Relaxed structures: Y3Zr3TaN8

In Y3Zr3TaN8, one Zr atom in 12 was replaced by Nb, Hf or Pb. All runs used one cell of 60 atoms, in which the atoms and the lattice relaxed.

Y3Zr3TaN8 (R-3m), relaxed in r2SCAN+rVV10+SOC:
{"group": "R-3m", "cell": {"a": 6.504, "c": 16.505}, "sites": [["N", "6c", 0, 0, 0.2558], ["N", "18h", 0.0195, 0.5097, 0.738], ["Ta", "3a", 0, 0, 0], ["Y", "9d", 0, 0.5, 0.5], ["Zr", "9e", 0, 0.5, 0]]}

Y3Zr3TaN8 (R-3m), relaxed in HSE06:
{"group": "R-3m", "cell": {"a": 6.492, "c": 16.491}, "sites": [["N", "6c", 0, 0, 0.2559], ["N", "18h", 0.0192, 0.5096, 0.7378], ["Ta", "3a", 0, 0, 0], ["Y", "9d", 0, 0.5, 0.5], ["Zr", "9e", 0, 0.5, 0]]}

Y3Zr3TaN8 (R-3m), relaxed in HISS:
{"group": "R-3m", "cell": {"a": 6.482, "c": 16.471}, "sites": [["N", "6c", 0, 0, 0.2561], ["N", "18h", 0.02, 0.51, 0.7375], ["Ta", "3a", 0, 0, 0], ["Y", "9d", 0, 0.5, 0.5], ["Zr", "9e", 0, 0.5, 0]]}

Nb substituting for Zr in Y3Zr3TaN8 (R-3m), 1 in 12, relaxed in r2SCAN:
{"group": "C2/m", "cell": {"a": 13.344, "b": 12.998, "c": 9.319, "beta": 91.93}, "sites": [["N", "4i", 0.0056, 0.5, 0.7441], ["N", "4i", 0.0058, 0, 0.7462], ["N", "4i", 0.2416, 0.5, 0.7716], ["N", "4i", 0.2435, 0, 0.7714], ["N", "8j", 0.0068, 0.2488, 0.7273], ["N", "8j", 0.1101, 0.3671, 0.507], ["N", "8j", 0.111, 0.1301, 0.5065], ["N", "8j", 0.1389, 0.3817, 0.9926], ["N", "8j", 0.1407, 0.1172, 0.9937], ["N", "8j", 0.2439, 0.2503, 0.7566], ["Nb", "2c", 0, 0, 0.5], ["Ta", "4h", 0, 0.2505, 0.5], ["Ta", "4i", 0.2483, 0, 0.9996], ["Y", "2a", 0, 0, 0], ["Y", "2b", 0, 0.5, 0], ["Y", "4f", 0.25, 0.25, 0.5], ["Y", "8j", 0.1243, 0.1233, 0.254], ["Y", "8j", 0.1253, 0.3744, 0.2492], ["Zr", "2d", 0, 0.5, 0.5], ["Zr", "4e", 0.25, 0.25, 0], ["Zr", "8j", 0.1234, 0.1231, 0.7453], ["Zr", "8j", 0.1253, 0.3746, 0.7513]]}

Nb substituting for Zr in Y3Zr3TaN8 (R-3m), 1 in 12, relaxed in PBEsol:
{"group": "C2/m", "cell": {"a": 13.251, "b": 12.899, "c": 9.249, "beta": 91.95}, "sites": [["N", "4i", 0.0056, 0, 0.7437], ["N", "4i", 0.0057, 0.5, 0.744], ["N", "4i", 0.242, 0.5, 0.7706], ["N", "4i", 0.2435, 0, 0.7703], ["N", "8j", 0.0068, 0.2488, 0.7285], ["N", "8j", 0.1108, 0.3673, 0.5069], ["N", "8j", 0.1108, 0.1285, 0.5063], ["N", "8j", 0.1385, 0.3815, 0.9928], ["N", "8j", 0.1397, 0.1178, 0.9934], ["N", "8j", 0.244, 0.2502, 0.7563], ["Nb", "2c", 0, 0, 0.5], ["Ta", "4h", 0, 0.2501, 0.5], ["Ta", "4i", 0.249, 0, 0.9998], ["Y", "2a", 0, 0, 0], ["Y", "2b", 0, 0.5, 0], ["Y", "4f", 0.25, 0.25, 0.5], ["Y", "8j", 0.1246, 0.1236, 0.2528], ["Y", "8j", 0.1252, 0.3745, 0.2495], ["Zr", "2d", 0, 0.5, 0.5], ["Zr", "4e", 0.25, 0.25, 0], ["Zr", "8j", 0.124, 0.1235, 0.7471], ["Zr", "8j", 0.1251, 0.3746, 0.7508]]}

Nb substituting for Zr in Y3Zr3TaN8 (R-3m), 1 in 12, relaxed in HSE06:
{"group": "C2/m", "cell": {"a": 13.296, "b": 12.948, "c": 9.286, "beta": 91.97}, "sites": [["N", "4i", 0.0056, 0.5, 0.744], ["N", "4i", 0.0059, 0, 0.7484], ["N", "4i", 0.2411, 0.5, 0.7715], ["N", "4i", 0.2433, 0, 0.7712], ["N", "8j", 0.0069, 0.2489, 0.7273], ["N", "8j", 0.1101, 0.3675, 0.5073], ["N", "8j", 0.1118, 0.1308, 0.5065], ["N", "8j", 0.1388, 0.3814, 0.9924], ["N", "8j", 0.141, 0.1173, 0.9939], ["N", "8j", 0.2438, 0.2504, 0.757], ["Nb", "2c", 0, 0, 0.5], ["Ta", "4h", 0, 0.2505, 0.5], ["Ta", "4i", 0.2478, 0, 0.9994], ["Y", "2a", 0, 0, 0], ["Y", "2b", 0, 0.5, 0], ["Y", "4f", 0.25, 0.25, 0.5], ["Y", "8j", 0.124, 0.1229, 0.2552], ["Y", "8j", 0.1255, 0.3743, 0.2491], ["Zr", "2d", 0, 0.5, 0.5], ["Zr", "4e", 0.25, 0.25, 0], ["Zr", "8j", 0.1227, 0.1226, 0.7439], ["Zr", "8j", 0.1254, 0.3745, 0.7513]]}

Hf substituting for Zr in Y3Zr3TaN8 (R-3m), 1 in 12, relaxed in r2SCAN:
{"group": "C2/m", "cell": {"a": 13.352, "b": 13.024, "c": 9.325, "beta": 91.93}, "sites": [["Hf", "2c", 0, 0, 0.5], ["N", "4i", 0.0058, 0, 0.7416], ["N", "4i", 0.0058, 0.5, 0.7442], ["N", "4i", 0.2429, 0, 0.7719], ["N", "4i", 0.2429, 0.5, 0.7718], ["N", "8j", 0.0072, 0.2498, 0.728], ["N", "8j", 0.1098, 0.1309, 0.5071], ["N", "8j", 0.1104, 0.3672, 0.507], ["N", "8j", 0.1393, 0.1175, 0.9928], ["N", "8j", 0.1396, 0.3824, 0.9928], ["N", "8j", 0.2442, 0.2499, 0.7555], ["Ta", "4h", 0, 0.2499, 0.5], ["Ta", "4i", 0.25, 0.5, 0], ["Y", "2a", 0, 0, 0], ["Y", "2b", 0, 0.5, 0], ["Y", "4f", 0.25, 0.25, 0.5], ["Y", "8j", 0.1249, 0.375, 0.2499], ["Y", "8j", 0.1251, 0.125, 0.2501], ["Zr", "2d", 0, 0.5, 0.5], ["Zr", "4e", 0.25, 0.25, 0], ["Zr", "8j", 0.125, 0.375, 0.75], ["Zr", "8j", 0.1251, 0.125, 0.75]]}

Hf substituting for Zr in Y3Zr3TaN8 (R-3m), 1 in 12, relaxed in PBEsol:
{"group": "C2/m", "cell": {"a": 13.258, "b": 12.931, "c": 9.259, "beta": 91.94}, "sites": [["Hf", "2c", 0, 0, 0.5], ["N", "4i", 0.0058, 0, 0.742], ["N", "4i", 0.0058, 0.5, 0.7441], ["N", "4i", 0.2429, 0.5, 0.7708], ["N", "4i", 0.2429, 0, 0.7709], ["N", "8j", 0.0071, 0.2499, 0.7291], ["N", "8j", 0.1105, 0.1307, 0.507], ["N", "8j", 0.111, 0.3678, 0.5069], ["N", "8j", 0.1388, 0.118, 0.9929], ["N", "8j", 0.139, 0.3819, 0.9929], ["N", "8j", 0.2442, 0.2499, 0.7556], ["Ta", "4h", 0, 0.2499, 0.5], ["Ta", "4i", 0.25, 0.5, 0], ["Y", "2a", 0, 0, 0], ["Y", "2b", 0, 0.5, 0], ["Y", "4f", 0.25, 0.25, 0.5], ["Y", "8j", 0.1249, 0.375, 0.2499], ["Y", "8j", 0.1251, 0.125, 0.2501], ["Zr", "2d", 0, 0.5, 0.5], ["Zr", "4e", 0.25, 0.25, 0], ["Zr", "8j", 0.125, 0.375, 0.75], ["Zr", "8j", 0.1251, 0.125, 0.75]]}

Hf substituting for Zr in Y3Zr3TaN8 (R-3m), 1 in 12, relaxed in HSE06:
{"group": "C2/m", "cell": {"a": 13.307, "b": 12.975, "c": 9.292, "beta": 91.97}, "sites": [["Hf", "2c", 0, 0, 0.5], ["N", "4i", 0.0059, 0.5, 0.7441], ["N", "4i", 0.0059, 0, 0.7421], ["N", "4i", 0.2426, 0, 0.7718], ["N", "4i", 0.2427, 0.5, 0.7717], ["N", "8j", 0.0074, 0.2499, 0.7282], ["N", "8j", 0.11, 0.1311, 0.5073], ["N", "8j", 0.1104, 0.3675, 0.5072], ["N", "8j", 0.1393, 0.1177, 0.9926], ["N", "8j", 0.1396, 0.3822, 0.9926], ["N", "8j", 0.2441, 0.2499, 0.7556], ["Ta", "4h", 0, 0.25, 0.5], ["Ta", "4i", 0.2499, 0.5, 0], ["Y", "2a", 0, 0, 0], ["Y", "2b", 0, 0.5, 0], ["Y", "4f", 0.25, 0.25, 0.5], ["Y", "8j", 0.1249, 0.375, 0.2499], ["Y", "8j", 0.1251, 0.125, 0.2499], ["Zr", "2d", 0, 0.5, 0.5], ["Zr", "4e", 0.25, 0.25, 0], ["Zr", "8j", 0.125, 0.375, 0.75], ["Zr", "8j", 0.1252, 0.1251, 0.7502]]}

Pb substituting for Zr in Y3Zr3TaN8 (R-3m), 1 in 12, relaxed in r2SCAN:
{"group": "C2/m", "cell": {"a": 13.362, "b": 13.177, "c": 9.367, "beta": 91.67}, "sites": [["N", "4i", 0.0058, 0.5, 0.7445], ["N", "4i", 0.0098, 0, 0.7628], ["N", "4i", 0.2411, 0, 0.773], ["N", "4i", 0.2446, 0.5, 0.7718], ["N", "8j", 0.0063, 0.2513, 0.7284], ["N", "8j", 0.1111, 0.3714, 0.5083], ["N", "8j", 0.1151, 0.1465, 0.5112], ["N", "8j", 0.1402, 0.3834, 0.9928], ["N", "8j", 0.1404, 0.1189, 0.9939], ["N", "8j", 0.245, 0.2506, 0.7579], ["Pb", "2c", 0, 0, 0.5], ["Ta", "4h", 0, 0.2521, 0.5], ["Ta", "4i", 0.2488, 0.5, 0.9996], ["Y", "2a", 0, 0, 0], ["Y", "2b", 0, 0.5, 0], ["Y", "4f", 0.25, 0.25, 0.5], ["Y", "8j", 0.1244, 0.1257, 0.2504], ["Y", "8j", 0.1251, 0.3759, 0.2508], ["Zr", "2d", 0, 0.5, 0.5], ["Zr", "4e", 0.25, 0.25, 0], ["Zr", "8j", 0.125, 0.1264, 0.7518], ["Zr", "8j", 0.1251, 0.3762, 0.7488]]}

Pb substituting for Zr in Y3Zr3TaN8 (R-3m), 1 in 12, relaxed in PBEsol:
{"group": "C2/m", "cell": {"a": 13.265, "b": 13.076, "c": 9.299, "beta": 91.67}, "sites": [["N", "4i", 0.0058, 0.5, 0.7444], ["N", "4i", 0.01, 0, 0.7621], ["N", "4i", 0.2413, 0, 0.7722], ["N", "4i", 0.2446, 0.5, 0.7705], ["N", "8j", 0.0064, 0.2513, 0.7294], ["N", "8j", 0.1117, 0.3716, 0.508], ["N", "8j", 0.1156, 0.1453, 0.5113], ["N", "8j", 0.1396, 0.3828, 0.9928], ["N", "8j", 0.1397, 0.1191, 0.9942], ["N", "8j", 0.245, 0.2507, 0.7576], ["Pb", "2c", 0, 0, 0.5], ["Ta", "4h", 0, 0.2527, 0.5], ["Ta", "4i", 0.2491, 0.5, 0.9996], ["Y", "2a", 0, 0, 0], ["Y", "2b", 0, 0.5, 0], ["Y", "4f", 0.25, 0.25, 0.5], ["Y", "8j", 0.1244, 0.1257, 0.2505], ["Y", "8j", 0.1251, 0.3759, 0.2506], ["Zr", "2d", 0, 0.5, 0.5], ["Zr", "4e", 0.25, 0.25, 0], ["Zr", "8j", 0.1252, 0.3762, 0.7491], ["Zr", "8j", 0.1252, 0.1266, 0.7521]]}

Pb substituting for Zr in Y3Zr3TaN8 (R-3m), 1 in 12, relaxed in r2SCAN+rVV10+SOC:
{"group": "C2/m", "cell": {"a": 13.33, "b": 13.144, "c": 9.345, "beta": 91.65}, "sites": [["N", "4i", 0.0058, 0.5, 0.7445], ["N", "4i", 0.0099, 0, 0.7626], ["N", "4i", 0.2413, 0, 0.7727], ["N", "4i", 0.2446, 0.5, 0.7714], ["N", "8j", 0.0063, 0.2512, 0.7286], ["N", "8j", 0.1113, 0.3713, 0.5081], ["N", "8j", 0.1152, 0.1461, 0.5112], ["N", "8j", 0.14, 0.3832, 0.9928], ["N", "8j", 0.1402, 0.1188, 0.9941], ["N", "8j", 0.245, 0.2506, 0.7578], ["Pb", "2c", 0, 0, 0.5], ["Ta", "4h", 0, 0.2523, 0.5], ["Ta", "4i", 0.249, 0.5, 0.9996], ["Y", "2a", 0, 0, 0], ["Y", "2b", 0, 0.5, 0], ["Y", "4f", 0.25, 0.25, 0.5], ["Y", "8j", 0.1243, 0.1255, 0.2508], ["Y", "8j", 0.1251, 0.3758, 0.2507], ["Zr", "2d", 0, 0.5, 0.5], ["Zr", "4e", 0.25, 0.25, 0], ["Zr", "8j", 0.125, 0.1263, 0.7516], ["Zr", "8j", 0.1251, 0.3761, 0.749]]}

Pb substituting for Zr in Y3Zr3TaN8 (R-3m), 1 in 12, relaxed in HSE06:
{"group": "C2/m", "cell": {"a": 13.317, "b": 13.127, "c": 9.335, "beta": 91.72}, "sites": [["N", "4i", 0.006, 0.5, 0.7445], ["N", "4i", 0.0102, 0, 0.763], ["N", "4i", 0.241, 0, 0.7731], ["N", "4i", 0.2443, 0.5, 0.7718], ["N", "8j", 0.0064, 0.2513, 0.7286], ["N", "8j", 0.1111, 0.3716, 0.5085], ["N", "8j", 0.1152, 0.1465, 0.5119], ["N", "8j", 0.1401, 0.3832, 0.9925], ["N", "8j", 0.1405, 0.1191, 0.9937], ["N", "8j", 0.245, 0.2506, 0.7582], ["Pb", "2c", 0, 0, 0.5], ["Ta", "4h", 0, 0.2521, 0.5], ["Ta", "4i", 0.2487, 0.5, 0.9998], ["Y", "2a", 0, 0, 0], ["Y", "2b", 0, 0.5, 0], ["Y", "4f", 0.25, 0.25, 0.5], ["Y", "8j", 0.1244, 0.1257, 0.2503], ["Y", "8j", 0.125, 0.3759, 0.2508], ["Zr", "2d", 0, 0.5, 0.5], ["Zr", "4e", 0.25, 0.25, 0], ["Zr", "8j", 0.1249, 0.1264, 0.7517], ["Zr", "8j", 0.1251, 0.3763, 0.7489]]}

Pb substituting for Zr in Y3Zr3TaN8 (R-3m), 1 in 12, relaxed in HISS:
{"group": "C2/m", "cell": {"a": 13.299, "b": 13.106, "c": 9.321, "beta": 91.74}, "sites": [["N", "4i", 0.0061, 0.5, 0.7444], ["N", "4i", 0.0102, 0, 0.7629], ["N", "4i", 0.2409, 0, 0.7736], ["N", "4i", 0.2442, 0.5, 0.7726], ["N", "8j", 0.0065, 0.2512, 0.728], ["N", "8j", 0.1107, 0.3714, 0.5086], ["N", "8j", 0.1148, 0.147, 0.5119], ["N", "8j", 0.1405, 0.3834, 0.9924], ["N", "8j", 0.1409, 0.1188, 0.9935], ["N", "8j", 0.2448, 0.2506, 0.7583], ["Pb", "2c", 0, 0, 0.5], ["Ta", "4h", 0, 0.252, 0.5], ["Ta", "4i", 0.2488, 0.5, 0.9998], ["Y", "2a", 0, 0, 0], ["Y", "2b", 0, 0.5, 0], ["Y", "4f", 0.25, 0.25, 0.5], ["Y", "8j", 0.1243, 0.1256, 0.2506], ["Y", "8j", 0.1251, 0.3759, 0.2508], ["Zr", "2d", 0, 0.5, 0.5], ["Zr", "4e", 0.25, 0.25, 0], ["Zr", "8j", 0.1248, 0.1263, 0.7514], ["Zr", "8j", 0.1251, 0.3762, 0.749]]}
